Crystal record: GeHf4C4Sn (I-4)

This crystal was built from GeSi4C4Sn (I-4; itself made from SiC by substitution) by replacing Si by Ta, then replacing Ta by Hf.

How was it computed?
The geometry is from r2SCAN (VASP, 520 eV cutoff) under symmetry constraints. Single-point runs followed with the hybrid HSE06 (VASP). Values from PBEsol (VASP) follow a separate relaxation.

Computing times, on virtual CPUs of a shared AMD EPYC server
Method | k-points | One run
r2SCAN (VASP) | 7×7×7 | not given
r2SCAN (GPAW) | 7×7×7 | 7.5 min on 8 CPUs
PBEsol (VASP) | 7×7×7 | not given
revTPSS (VASP) | 7×7×7 | not given
MGGAC (VASP) | 7×7×7 | not given
HSE06 (VASP) | 6×6×6 | not given
One run is the wall time to compute the 10-atom cell from scratch, at fixed geometry with those k-points, plus any analysis of its bands, orbitals and charges, which differs between methods. HSE06 (VASP) takes its exact exchange from every second k-point along each axis.

The formation energy's elemental references include diamond-cubic C.

What does the calculation predict?
Property | Method and value
Band gap (eV) | r2SCAN gives 0.78, HSE06 gives 1.07, PBEsol gives 0.45
Formation energy (eV/atom) | r2SCAN gives −0.073, PBEsol gives 0.105
Volume per atom (Å³) | r2SCAN gives 17.69, PBEsol gives 17.39
Harmonic-mean electron mass (m_e) | r2SCAN gives 0.857, PBEsol gives 0.641

In r2SCAN the gap is nearly direct; the conduction edge is mainly Hf d. In GPAW, r2SCAN gives a harmonic-mean electron mass of 0.638 m_e. MGGAC in the program VASP disagrees on the harmonic-mean electron mass, giving 1.332 m_e. The machine-learned potential MACE-MPA-0 has no result, as its cell changes shape by over a third as it relaxes.

Where are the atoms?
data_GeHf4C4Sn
_symmetry_space_group_name_H-M 'I-4'
_symmetry_Int_Tables_number 82
_cell_length_a 8.233
_cell_length_b 8.233
_cell_length_c 5.219
_cell_angle_alpha 90
_cell_angle_beta 90
_cell_angle_gamma 90
loop_
_atom_site_label
_atom_site_fract_x
_atom_site_fract_y
_atom_site_fract_z
C1 0.3063 0.4004 0.2416
Hf1 0.1156 0.273 0.4537
Ge1 0.5 0 0.25
Sn1 0 0 0